Relaxed structures: Nb6WRh

In Nb6WRh, one W atom in 4 was replaced by Mn or Mo. All runs used one cell of 32 atoms, in which the atoms and the lattice relaxed.

Nb6WRh (Pm-3), relaxed in r2SCAN+rVV10:
{"group": "Pm-3", "cell": {"a": 5.169}, "sites": [["Nb", "6f", 0, 0.5, 0.2497], ["Rh", "1b", 0.5, 0.5, 0.5], ["W", "1a", 0, 0, 0]]}

Nb6WRh (Pm-3), relaxed in HSE06:
{"group": "Pm-3", "cell": {"a": 5.163}, "sites": [["Nb", "6f", 0, 0.5, 0.2496], ["Rh", "1b", 0.5, 0.5, 0.5], ["W", "1a", 0, 0, 0]]}

Nb6WRh (Pm-3), relaxed in HISS:
{"group": "Pm-3", "cell": {"a": 5.158}, "sites": [["Nb", "6f", 0, 0.5, 0.2497], ["Rh", "1b", 0.5, 0.5, 0.5], ["W", "1a", 0, 0, 0]]}

Mn substituting for W in Nb6WRh (Pm-3), 1 in 4, relaxed in r2SCAN:
{"group": "Im-3", "cell": {"a": 10.328}, "sites": [["Mn", "2a", 0, 0, 0], ["Nb", "24g", 0, 0.2471, 0.1232], ["Nb", "24g", 0, 0.25, 0.3743], ["Rh", "8c", 0.25, 0.25, 0.25], ["W", "6b", 0, 0, 0.5]]}

Mn substituting for W in Nb6WRh (Pm-3), 1 in 4, relaxed in PBEsol:
{"group": "Im-3", "cell": {"a": 10.247}, "sites": [["Mn", "2a", 0, 0, 0], ["Nb", "24g", 0, 0.2468, 0.1234], ["Nb", "24g", 0, 0.2499, 0.3745], ["Rh", "8c", 0.25, 0.25, 0.25], ["W", "6b", 0, 0, 0.5]]}

Mn substituting for W in Nb6WRh (Pm-3), 1 in 4, relaxed in r2SCAN+rVV10:
{"group": "Im-3", "cell": {"a": 10.301}, "sites": [["Mn", "2a", 0, 0, 0], ["Nb", "24g", 0, 0.2471, 0.1232], ["Nb", "24g", 0, 0.25, 0.3743], ["Rh", "8c", 0.25, 0.25, 0.25], ["W", "6b", 0, 0, 0.5]]}

Mn substituting for W in Nb6WRh (Pm-3), 1 in 4, relaxed in HSE06:
{"group": "Im-3", "cell": {"a": 10.286}, "sites": [["Mn", "2a", 0, 0, 0], ["Nb", "24g", 0, 0.247, 0.1226], ["Nb", "24g", 0, 0.2503, 0.3737], ["Rh", "8c", 0.25, 0.25, 0.25], ["W", "6b", 0, 0, 0.5]]}

Mn substituting for W in Nb6WRh (Pm-3), 1 in 4, relaxed in HISS:
{"group": "Im-3", "cell": {"a": 10.276}, "sites": [["Mn", "2a", 0, 0, 0], ["Nb", "24g", 0, 0.2473, 0.1223], ["Nb", "24g", 0, 0.2514, 0.3727], ["Rh", "8c", 0.25, 0.25, 0.25], ["W", "6b", 0, 0, 0.5]]}

Mo substituting for W in Nb6WRh (Pm-3), 1 in 4, relaxed in r2SCAN:
{"group": "Im-3", "cell": {"a": 10.363}, "sites": [["Mo", "2a", 0, 0, 0], ["Nb", "24g", 0, 0.2502, 0.375], ["Nb", "24g", 0, 0.2504, 0.1246], ["Rh", "8c", 0.25, 0.25, 0.25], ["W", "6b", 0, 0, 0.5]]}

Mo substituting for W in Nb6WRh (Pm-3), 1 in 4, relaxed in PBEsol:
{"group": "Im-3", "cell": {"a": 10.282}, "sites": [["Mo", "2a", 0, 0, 0], ["Nb", "24g", 0, 0.2502, 0.375], ["Nb", "24g", 0, 0.2502, 0.1247], ["Rh", "8c", 0.25, 0.25, 0.25], ["W", "6b", 0, 0, 0.5]]}

Mo substituting for W in Nb6WRh (Pm-3), 1 in 4, relaxed in r2SCAN+rVV10:
{"group": "Im-3", "cell": {"a": 10.336}, "sites": [["Mo", "2a", 0, 0, 0], ["Nb", "24g", 0, 0.2502, 0.3749], ["Nb", "24g", 0, 0.2504, 0.1246], ["Rh", "8c", 0.25, 0.25, 0.25], ["W", "6b", 0, 0, 0.5]]}

Mo substituting for W in Nb6WRh (Pm-3), 1 in 4, relaxed in HSE06:
{"group": "Im-3", "cell": {"a": 10.322}, "sites": [["Mo", "2a", 0, 0, 0], ["Nb", "24g", 0, 0.2503, 0.3748], ["Nb", "24g", 0, 0.2503, 0.1243], ["Rh", "8c", 0.25, 0.25, 0.25], ["W", "6b", 0, 0, 0.5]]}

Mo substituting for W in Nb6WRh (Pm-3), 1 in 4, relaxed in HISS:
{"group": "Im-3", "cell": {"a": 10.312}, "sites": [["Mo", "2a", 0, 0, 0], ["Nb", "24g", 0, 0.2505, 0.1241], ["Nb", "24g", 0, 0.2507, 0.3744], ["Rh", "8c", 0.25, 0.25, 0.25], ["W", "6b", 0, 0, 0.5]]}
